Crystal record: HfZrTi2N2 (P21)

HfZrTi2N2 was built from ZrTiN (Pmn21; itself made from Ti2N by substitution) by making a 2 + 2 superlattice of Zr and Hf (100) planes (on the ordered crystal's own axes).

How was it computed?
We optimised the atoms and lattice with plane-wave PBE in GPAW, keeping the symmetry. We then ran r2SCAN (VASP) on the result. For comparison we relaxed it with the machine-learned potential PET-MAD-S 1.6.

Computing times, on virtual CPUs of a shared server
Method | k-points | One run
PBE (GPAW) | 6×6×5 | 6.9 min on 8 CPUs
r2SCAN (VASP) | 6×6×5 | not given
PET-MAD-S 1.6 | n/a | under 1 s on 1 CPU
One run is the wall time to compute the 12-atom cell from scratch, at fixed geometry with those k-points, plus any analysis of its bands, orbitals and charges, which differs between methods.

The density of states is a broadened average over interpolated bands, and can be 20% or more from the value at the Fermi level itself.

Where are the atoms?
data_HfZrTi2N2
_symmetry_space_group_name_H-M 'P21'
_symmetry_Int_Tables_number 4
_cell_length_a 5.215
_cell_length_b 5.15
_cell_length_c 6.329
_cell_angle_alpha 90
_cell_angle_beta 90.01
_cell_angle_gamma 90
loop_
_atom_site_label
_atom_site_fract_x
_atom_site_fract_y
_atom_site_fract_z
N1 0.2288 0.0058 0.1235
N2 0.2258 0.0033 0.6265
Ti1 0.0572 0.2133 0.8753
Ti2 0.0574 0.21 0.3747
Hf1 0.5576 0.2839 0.1248
Zr1 0.5563 0.2836 0.6252

What does the calculation predict?
Property | Method and value
Formation energy (eV/atom) | PBE gives −1.224, PET-MAD-S 1.6 gives −1.400
Volume per atom (Å³) | PBE gives 14.17, PET-MAD-S 1.6 gives 13.94
Bulk modulus (GPa) | PET-MAD-S 1.6 gives 178
Density of states within 0.4 eV of E_F (states/eV per atom) | PBE gives 0.52, r2SCAN gives 0.46

It has no band gap in PBE.

What is known of its stability?
At 0 K, PET-MAD-S 1.6 finds no imaginary vibration in a supercell of 48 atoms.